Monoclinic AlB3N2P2 from first principles

This crystal was modelled from GaB3N2P2 (P21/m; itself made from BN by substitution) by replacing Ga by In, then replacing In by Al.

How was it computed?
r2SCAN+D3(BJ): meta-GGA DFT (VASP), gave the structure
PBEsol0: hybrid DFT (VASP), at the r2SCAN+D3(BJ) geometry

Computing times, on virtual CPUs of a shared server
Method | k-points | One run
r2SCAN+D3(BJ) (VASP) | 4×8×2 | not given
r2SCAN+D3(BJ) (GPAW) | 4×8×2 | 7.3 min on 8 CPUs
revTPSS (VASP) | 4×8×2 | not given
PBEsol0 (VASP) | 3×4×1 | not given
One run is the wall time to compute the 16-atom cell from scratch, at fixed geometry with those k-points, plus any analysis of its bands, orbitals and charges, which differs between methods.

An atom moved by 1.1 Å as the cell relaxed, so its bonds may not be those that it was built with. A machine-learned potential finds that this structure, once disturbed, distorts and gains at least 10 meV per atom. The PBEsol0 k-mesh misses a band edge, which was reached by a step of 0.24 eV along the r2SCAN+D3(BJ) bands. The formation energy's elemental references include orthorhombic P.

Where are the atoms?
The crystal is monoclinic (P21/m). Its primitive cell in extended XYZ format, in Å:
16
Lattice="5.0206 0 -0.3091 0 2.9785 0 -0.6372 0 14.1645" pbc="T T T"
B 2.457 2.234 4.789
B 3.765 2.234 12.514
B 4.423 2.234 8.713
B -0.04 0.745 5.143
B 0.618 0.745 1.342
B 1.927 0.745 9.067
N 2.024 0.745 0.929
N -0.568 0.745 12.688
N 4.952 2.234 1.167
N 2.359 2.234 12.927
P 3.283 0.745 4.157
P 3.528 0.745 8.186
P 0.856 2.234 5.669
P 1.101 2.234 9.698
Al 3.125 2.234 0.818
Al 1.259 0.745 13.038

What is known of its stability?
At 0 K, the machine-learned potential PET-MAD-S 1.6+D3(BJ) finds it unstable, with imaginary vibration in a supercell of 64 atoms (down to 54i cm⁻¹).

What does the calculation predict?
Property | Method and value
Band gap (eV) | r2SCAN+D3(BJ) gives 1.26, PBEsol0 gives 2.64
Formation energy (eV/atom) | r2SCAN+D3(BJ) gives −0.406
Volume per atom (Å³) | r2SCAN+D3(BJ) gives 13.20

In r2SCAN+D3(BJ) the gap is indirect; the valence edge is mainly B p and P p; the conduction edge is mainly B p. In GPAW, r2SCAN+D3(BJ) gives a formation energy of −0.363 eV/atom. The tight-binding model GFN1-xTB disagrees on the band gap, giving 0.40 eV.